Relaxed structures: Te

Films of Te with (0001) faces were cut to different thicknesses. Each has the bulk's composition, and bare surfaces. The in-plane lattice was held at the bulk's, and all atoms relaxed.

Te (P3221), relaxed in PBEsol (GPAW):
{"group": "P3_221", "cell": {"a": 4.297, "c": 5.95}, "sites": [["Te", "3a", 0, 0.285, "1/3"]]}

The (0001) surface of Te (P3221), 9.9 Å film, relaxed in PBEsol (GPAW):
5
Lattice="4.2966 0 0 -2.1483 3.721 0 0 0 20.9404" pbc="T T F"
Te 2.722 2.61 6.854
Te 0.865 3.683 8.537
Te 0.737 1.276 10.47
Te 2.757 2.59 12.404
Te 0.9 3.663 14.086

The (0001) surface of Te (P3221), 21.8 Å film, relaxed in PBEsol (GPAW):
11
Lattice="4.2966 0 0 -2.1483 3.721 0 0 0 32.8509" pbc="T T F"
Te 2.751 2.568 6.932
Te 0.857 3.662 8.663
Te 0.719 1.261 10.52
Te 2.778 2.552 12.613
Te 0.911 3.629 14.44
Te 0.725 1.255 16.425
Te 2.687 2.604 18.411
Te 0.821 3.682 20.238
Te 0.733 1.253 22.331
Te 2.743 2.573 24.188
Te 0.849 3.666 25.919
